Ni2BiAsP2 (P21)

This crystal was built from NiAsP (Pca21; itself made from PtAs2 by substitution) by replacing 50% of the As by Bi in an ordered pattern.

PBEsol: plane-wave DFT, gave the structure
PET-OMat-S: machine-learned potential, relaxed for itself
r2SCAN: meta-GGA DFT, at the PBEsol geometry

Computing times, on virtual CPUs of a shared Intel Xeon (Granite Rapids) server
Method | k-points | One run
PBEsol | 5×5×5 | 3.5 min on 1 CPU
r2SCAN | 5×5×5 | 2.3 min on 1 CPU
PET-OMat-S | n/a | under 1 s on 1 CPU
One run is the wall time to compute the 12-atom cell from scratch, at fixed geometry with those k-points, plus any analysis of its bands, orbitals and charges, which differs between methods.

The density of states is a broadened average over interpolated bands, and can be 20% or more from the value at the Fermi level itself. The properties listed below are for a state with no moment on Ni. The formation energy's elemental references include orthorhombic P.

data_Ni2BiAsP2
_symmetry_space_group_name_H-M 'P21'
_symmetry_Int_Tables_number 4
_cell_length_a 5.741
_cell_length_b 5.802
_cell_length_c 5.765
_cell_angle_alpha 90
_cell_angle_beta 93.63
_cell_angle_gamma 90
loop_
_atom_site_label
_atom_site_fract_x
_atom_site_fract_y
_atom_site_fract_z
P1 0.625 0.3734 0.1123
P2 0.3893 0.3648 0.6386
Ni1 0.2651 0.498 0.9696
Ni2 0.3002 0.0145 0.5186
Bi1 0.1208 0.6276 0.3687
As1 0.1523 0.1218 0.1244

At 0 K, PET-OMat-S finds no imaginary vibration at the zone centre. Its PBEsol energy of mixing from NiAsP and NiBiP in the Pca21 structure is +40 meV/atom.

Method | Formation energy (eV/atom) | Volume per atom (Å³) | Bulk modulus (GPa) | Density of states within 0.4 eV of E_F (states/eV per atom)
PBEsol | −0.226 | 15.97 | n/a | 0.36
PET-OMat-S | −0.159 | 16.63 | 106 | n/a
r2SCAN | n/a | n/a | n/a | 0.31

It has no band gap in PBEsol.